Co2Ag2SiGe3 (Pm)

This crystal was derived from CoAgSi2 (Pmc21; itself made from PtGe by substitution) by replacing 75% of the Si by Ge in an ordered pattern.

Structure relaxed by PBEsol in the program VASP. Relaxed separately: the machine-learned potential PET-OMat-S.

Computing times, on virtual CPUs of a shared server
Method | k-points | One run
PBEsol (VASP) | 11×6×7 | 2.5 min on 6 CPUs
r2SCAN+rVV10 (VASP) | 11×6×7 | 7.7 min on 6 CPUs
PET-OMat-S | n/a | under 1 s on 1 CPU
One run is the wall time to compute the 8-atom cell from scratch, at fixed geometry with those k-points, plus any analysis of its bands, orbitals and charges, which differs between methods.

A machine-learned potential finds that this structure, once disturbed, distorts and gains at least 7 meV per atom. The density of states is a broadened average over interpolated bands, and can be 20% or more from the value at the Fermi level itself. The properties listed below are for a state with no moment on Co.

The crystal is monoclinic (Pm). Its primitive cell in JSON:
{"lattice_angstrom": [[0.0, 0.0, 3.42], [6.3201, -0.0155, 0.0], [-0.0137, 5.483, 0.0]], "species": ["Ge", "Ge", "Ge", "Si", "Co", "Co", "Ag", "Ag"], "fractional": [[0.0, 0.2879, 0.1693], [0.5, 0.1189, 0.8088], [0.0, 0.7131, 0.6681], [0.5, 0.8844, 0.3077], [0.0, 0.9351, 0.0166], [0.0, 0.0548, 0.499], [0.5, 0.5767, 0.018], [0.5, 0.4292, 0.5126]]}

Formation energy (eV/atom): PBEsol gives −0.104, PET-OMat-S gives −0.029
Volume per atom (Å³): PBEsol gives 14.81, PET-OMat-S gives 15.59
Bulk modulus (GPa): PET-OMat-S gives 97
Density of states within 0.4 eV of E_F (states/eV per atom): PBEsol gives 0.44

It has no band gap in PBEsol, and the states at the Fermi level are mainly Co d.

At 0 K, PET-OMat-S finds it unstable, with imaginary vibration in a supercell of 16 atoms (down to 79i cm⁻¹).